Relaxed structures: TaNb2Si2

Biaxial strain was applied to TaNb2Si2 in the (110) plane. Positive strain is tensile. Indices refer to the conventional cell of the ordered crystal (P4/mbm). The atoms and the rest of the lattice relaxed, so that the only stress is the imposed one.

TaNb2Si2 (P4/mbm), relaxed in PBEsol (VASP):
{"group": "P4/mbm", "cell": {"a": 6.687, "c": 3.47}, "sites": [["Nb", "4h", 0.1712, 0.6712, 0.5], ["Si", "4g", 0.128, 0.372, 0], ["Ta", "2a", 0, 0, 0]]}

TaNb2Si2 (P4/mbm), -0.8% biaxial strain in the (110) plane, relaxed in r2SCAN (VASP):
{"group": "Cmmm", "cell": {"a": 9.41, "b": 9.537, "c": 3.475}, "sites": [["Nb", "4h", 0.1714, 0, 0.5], ["Nb", "4j", 0, 0.3279, 0.5], ["Si", "4g", 0.1275, 0.5, 0], ["Si", "4i", 0, 0.1272, 0], ["Ta", "4e", 0.25, 0.25, 0]]}

TaNb2Si2 (P4/mbm), -0.8% biaxial strain in the (110) plane, relaxed in PBEsol (VASP):
{"group": "Cmmm", "cell": {"a": 9.381, "b": 9.512, "c": 3.443}, "sites": [["Nb", "4h", 0.1709, 0, 0.5], ["Nb", "4j", 0, 0.3287, 0.5], ["Si", "4g", 0.128, 0.5, 0], ["Si", "4i", 0, 0.1277, 0], ["Ta", "4e", 0.25, 0.25, 0]]}

TaNb2Si2 (P4/mbm), +0.8% biaxial strain in the (110) plane, relaxed in r2SCAN (VASP):
{"group": "Cmmm", "cell": {"a": 9.435, "b": 9.562, "c": 3.531}, "sites": [["Nb", "4h", 0.1713, 0.5, 0.5], ["Nb", "4j", 0, 0.1721, 0.5], ["Si", "4g", 0.1279, 0, 0], ["Si", "4i", 0, 0.3725, 0], ["Ta", "4e", 0.25, 0.25, 0]]}

TaNb2Si2 (P4/mbm), +0.8% biaxial strain in the (110) plane, relaxed in PBEsol (VASP):
{"group": "Cmmm", "cell": {"a": 9.405, "b": 9.533, "c": 3.498}, "sites": [["Nb", "4h", 0.1709, 0.5, 0.5], ["Nb", "4j", 0, 0.1714, 0.5], ["Si", "4g", 0.1283, 0, 0], ["Si", "4i", 0, 0.372, 0], ["Ta", "4e", 0.25, 0.25, 0]]}

TaNb2Si2 (P4/mbm), +1.6% biaxial strain in the (110) plane, relaxed in r2SCAN (VASP):
{"group": "Cmmm", "cell": {"a": 9.387, "b": 9.637, "c": 3.559}, "sites": [["Nb", "4h", 0.171, 0.5, 0.5], ["Nb", "4j", 0, 0.1724, 0.5], ["Si", "4g", 0.1282, 0, 0], ["Si", "4i", 0, 0.3725, 0], ["Ta", "4e", 0.25, 0.25, 0]]}

TaNb2Si2 (P4/mbm), +1.6% biaxial strain in the (110) plane, relaxed in PBEsol (VASP):
{"group": "Cmmm", "cell": {"a": 9.355, "b": 9.608, "c": 3.526}, "sites": [["Nb", "4h", 0.1707, 0.5, 0.5], ["Nb", "4j", 0, 0.1717, 0.5], ["Si", "4g", 0.1286, 0, 0], ["Si", "4i", 0, 0.372, 0], ["Ta", "4e", 0.25, 0.25, 0]]}

TaNb2Si2 (P4/mbm), +1.6% biaxial strain in the (110) plane, other dimensions held, relaxed in r2SCAN (VASP):
{"group": "Cmmm", "cell": {"a": 9.486, "b": 9.637, "c": 3.559}, "sites": [["Nb", "4h", 0.1711, 0.5, 0.5], ["Nb", "4j", 0, 0.172, 0.5], ["Si", "4g", 0.1281, 0, 0], ["Si", "4i", 0, 0.3723, 0], ["Ta", "4e", 0.25, 0.25, 0]]}

TaNb2Si2 (P4/mbm), +1.6% biaxial strain in the (110) plane, other dimensions held, relaxed in PBEsol (VASP):
{"group": "Cmmm", "cell": {"a": 9.457, "b": 9.608, "c": 3.526}, "sites": [["Nb", "4h", 0.1707, 0.5, 0.5], ["Nb", "4j", 0, 0.1713, 0.5], ["Si", "4g", 0.1286, 0, 0], ["Si", "4i", 0, 0.3717, 0], ["Ta", "4e", 0.25, 0.25, 0]]}
